Relaxed structures: RuIr2Si2

Films of RuIr2Si2 were cut with (0001), (11-20) or (10-11) faces. Each has the bulk's composition, and bare surfaces. Indices refer to the conventional cell of the ordered crystal (P-3m1). The in-plane lattice was held at the bulk's, and all atoms relaxed.

The (0001) surface of RuIr2Si2 (P-3m1), 10.2 Å film, relaxed in r2SCAN:
10
Lattice="3.9746 0 0 -1.9873 3.4421 0 0 0 21.4199" pbc="T T F"
Ir 0 2.295 6.595
Si 1.987 1.147 7.214
Ru 0 0 8.158
Si 0 2.295 9.174
Ir 1.987 1.147 9.815
Ir 0 2.295 11.605
Si 1.987 1.147 12.246
Ru 0 0 13.262
Si 0 2.295 14.206
Ir 1.987 1.147 14.825

The (0001) surface of RuIr2Si2 (P-3m1), 10.2 Å film, relaxed in PBEsol:
10
Lattice="3.9688 0 0 -1.9844 3.437 0 0 0 21.4199" pbc="T T F"
Ir 0 2.291 6.62
Si 1.984 1.146 7.222
Ru 0 0 8.176
Si 0 2.291 9.172
Ir 1.984 1.146 9.822
Ir 0 2.291 11.598
Si 1.984 1.146 12.248
Ru 0 0 13.244
Si 0 2.291 14.197
Ir 1.984 1.146 14.8

The (11-20) surface of RuIr2Si2 (P-3m1), 11.9 Å film, relaxed in r2SCAN:
30
Lattice="5.1103 0 0 0 6.8842 0 0 0 22.9228" pbc="T T F"
Ir 1.61 1.111 6.534
Si 4.103 1.164 6.526
Si 1.007 5.72 6.526
Ir 3.5 5.773 6.534
Ru 0 3.442 6.571
Ru 0 0 8.524
Si 0.982 2.313 8.484
Ir 3.399 2.278 8.494
Ir 1.711 4.607 8.494
Si 4.128 4.571 8.484
Ir 1.669 1.141 10.464
Si 4.093 1.154 10.478
Ru 0 3.442 10.458
Si 1.017 5.731 10.478
Ir 3.441 5.743 10.464
Si 1.017 2.288 12.444
Si 4.093 4.596 12.444
Ru 0 0 12.465
Ir 3.441 2.301 12.459
Ir 1.669 4.583 12.459
Si 4.128 1.129 14.439
Ir 1.711 1.165 14.429
Ru 0 3.442 14.399
Ir 3.399 5.72 14.429
Si 0.982 5.756 14.439
Ru 0 0 16.352
Si 1.007 2.278 16.397
Ir 3.5 2.331 16.389
Ir 1.61 4.553 16.389
Si 4.103 4.606 16.397

The (11-20) surface of RuIr2Si2 (P-3m1), 11.9 Å film, relaxed in PBEsol:
30
Lattice="5.0874 0 0 0 6.8741 0 0 0 22.9228" pbc="T T F"
Si 4.095 1.167 6.509
Si 0.992 5.707 6.509
Ir 1.609 1.11 6.551
Ru 0 3.437 6.574
Ir 3.479 5.764 6.551
Ru 0 0 8.523
Si 0.97 2.312 8.494
Ir 3.385 2.272 8.493
Ir 1.702 4.602 8.493
Si 4.118 4.562 8.494
Ir 1.663 1.14 10.468
Si 4.084 1.151 10.474
Ru 0 3.437 10.463
Si 1.003 5.724 10.474
Ir 3.425 5.734 10.468
Si 1.003 2.287 12.449
Si 4.084 4.588 12.449
Ru 0 0 12.46
Ir 3.425 2.297 12.455
Ir 1.663 4.577 12.455
Si 4.118 1.125 14.429
Ir 1.702 1.165 14.43
Ru 0 3.437 14.4
Si 0.97 5.749 14.429
Ir 3.385 5.709 14.43
Ru 0 0 16.349
Si 0.992 2.27 16.413
Ir 3.479 2.327 16.372
Ir 1.609 4.547 16.372
Si 4.095 4.604 16.413

The (10-11) surface of RuIr2Si2 (P-3m1), 11.4 Å film, relaxed in r2SCAN:
20
Lattice="3.9746 0 0 -1.9873 6.1614 0 0 0 24.2272" pbc="T T F"
Si 0 6.001 6.728
Ru 1.987 1.953 7.876
Ir 0 3.928 7.931
Ir 1.987 6.008 7.86
Si 1.987 4.052 9.218
Si 0 1.745 9.268
Ir 1.987 1.828 10.672
Ru 0 3.878 10.702
Ir 1.987 5.91 10.729
Si 0 5.997 12.033
Si 1.987 3.659 12.194
Ir 0 3.746 13.498
Ru 1.987 5.777 13.525
Ir 1.987 1.666 13.555
Si 0 1.749 14.959
Si 0 5.604 15.009
Ir 1.987 5.728 16.296
Ru 1.987 1.541 16.351
Ir 0 3.647 16.367
Si 1.987 3.655 17.499

The (10-11) surface of RuIr2Si2 (P-3m1), 11.4 Å film, relaxed in PBEsol:
20
Lattice="3.9688 0 0 -1.9844 6.1396 0 0 0 24.2272" pbc="T T F"
Si 0 5.97 6.739
Ru 1.984 1.94 7.883
Ir 0 3.893 7.931
Ir 1.984 5.978 7.877
Si 1.984 4.024 9.227
Si 0 1.734 9.281
Ir 1.984 1.81 10.679
Ru 0 3.857 10.696
Ir 1.984 5.882 10.74
Si 0 5.963 12.045
Si 1.984 3.659 12.182
Ir 1.984 1.672 13.548
Ir 0 3.74 13.488
Ru 1.984 5.765 13.531
Si 0 1.748 14.947
Si 0 5.598 15
Ru 1.984 1.542 16.344
Ir 1.984 5.729 16.297
Ir 0 3.644 16.35
Si 1.984 3.652 17.488
